Relaxed structures: Mg4Rh2IrAu

In Mg4Rh2IrAu, a fraction x of the Rh atoms was replaced by Ru. Every composition used one cell of 16 atoms with 4 of these sites, and the atoms and the lattice relaxed.

Mg4Rh2IrAu (C2/m), relaxed in r2SCAN (VASP):
{"group": "C2/m", "cell": {"a": 7.627, "b": 4.421, "c": 7.614, "beta": 109.18}, "sites": [["Au", "2d", 0, 0.5, 0.5], ["Ir", "2a", 0, 0, 0], ["Mg", "4i", 0.1219, 0, 0.3663], ["Mg", "4i", 0.1281, 0.5, 0.8838], ["Rh", "4i", 0.2491, 0, 0.746]]}

Mg4Rh2IrAu (C2/m), relaxed in PBEsol (VASP):
{"group": "C2/m", "cell": {"a": 7.615, "b": 4.411, "c": 7.603, "beta": 109.21}, "sites": [["Au", "2d", 0, 0.5, 0.5], ["Ir", "2a", 0, 0, 0], ["Mg", "4i", 0.1221, 0, 0.3668], ["Mg", "4i", 0.1279, 0.5, 0.8833], ["Rh", "4i", 0.2491, 0, 0.746]]}

Mg8RuRh3Ir2Au2 (Pm), relaxed in PBEsol (VASP):
{"group": "Pm", "cell": {"a": 7.63, "b": 4.401, "c": 7.638, "beta": 109.62}, "sites": [["Au", "1a", 0.5002, 0, 0.4994], ["Au", "1b", 0.5011, 0.5, 0.0013], ["Ir", "1a", 0.9992, 0, 0.0003], ["Ir", "1b", 0.9991, 0.5, 0.4991], ["Mg", "1a", 0.1174, 0, 0.373], ["Mg", "1a", 0.3658, 0, 0.1217], ["Mg", "1a", 0.6324, 0, 0.8763], ["Mg", "1a", 0.8841, 0, 0.6281], ["Mg", "1b", 0.117, 0.5, 0.8718], ["Mg", "1b", 0.3665, 0.5, 0.6226], ["Mg", "1b", 0.6326, 0.5, 0.3787], ["Mg", "1b", 0.8838, 0.5, 0.1276], ["Rh", "1a", 0.2548, 0, 0.7516], ["Rh", "1b", 0.2536, 0.5, 0.2513], ["Rh", "1b", 0.7467, 0.5, 0.749], ["Ru", "1a", 0.7457, 0, 0.2482]]}

Mg4RuRhIrAu (P2/m), relaxed in PBEsol (VASP):
{"group": "P2/m", "cell": {"a": 7.642, "b": 4.402, "c": 7.647, "beta": 109.81}, "sites": [["Au", "1e", 0.5, 0.5, 0], ["Au", "1g", 0.5, 0, 0.5], ["Ir", "1a", 0, 0, 0], ["Ir", "1f", 0, 0.5, 0.5], ["Mg", "2m", 0.1166, 0, 0.3721], ["Mg", "2m", 0.367, 0, 0.1217], ["Mg", "2n", 0.1164, 0.5, 0.8727], ["Mg", "2n", 0.3666, 0.5, 0.6231], ["Rh", "2m", 0.2531, 0, 0.7512], ["Ru", "2n", 0.2551, 0.5, 0.252]]}

Mg8Ru3RhIr2Au2 (Pm), relaxed in PBEsol (VASP):
{"group": "Pm", "cell": {"a": 7.644, "b": 4.405, "c": 7.645, "beta": 109.74}, "sites": [["Au", "1a", 0.5011, 0, 0.4999], ["Au", "1b", 0.5009, 0.5, 0.0005], ["Ir", "1a", 0.9999, 0, 0.0021], ["Ir", "1b", 0.9978, 0.5, 0.4977], ["Mg", "1a", 0.1181, 0, 0.3736], ["Mg", "1a", 0.3664, 0, 0.121], ["Mg", "1a", 0.6331, 0, 0.8776], ["Mg", "1a", 0.8852, 0, 0.6298], ["Mg", "1b", 0.1157, 0.5, 0.8714], ["Mg", "1b", 0.3648, 0.5, 0.6225], ["Mg", "1b", 0.6323, 0.5, 0.3773], ["Mg", "1b", 0.8839, 0.5, 0.1266], ["Rh", "1a", 0.255, 0, 0.7521], ["Ru", "1a", 0.7472, 0, 0.2494], ["Ru", "1b", 0.2547, 0.5, 0.2512], ["Ru", "1b", 0.7437, 0.5, 0.7472]]}

Mg4Ru2IrAu (C2/m), relaxed in r2SCAN (VASP):
{"group": "C2/m", "cell": {"a": 7.658, "b": 4.421, "c": 7.656, "beta": 109.57}, "sites": [["Au", "2d", 0, 0.5, 0.5], ["Ir", "2a", 0, 0, 0], ["Mg", "4i", 0.1214, 0, 0.3645], ["Mg", "4i", 0.1287, 0.5, 0.8858], ["Ru", "4i", 0.2477, 0, 0.7425]]}

Mg4Ru2IrAu (C2/m), relaxed in PBEsol (VASP):
{"group": "C2/m", "cell": {"a": 7.641, "b": 4.411, "c": 7.638, "beta": 109.58}, "sites": [["Au", "2d", 0, 0.5, 0.5], ["Ir", "2a", 0, 0, 0], ["Mg", "4i", 0.1219, 0, 0.3659], ["Mg", "4i", 0.1281, 0.5, 0.8843], ["Ru", "4i", 0.2482, 0, 0.7445]]}
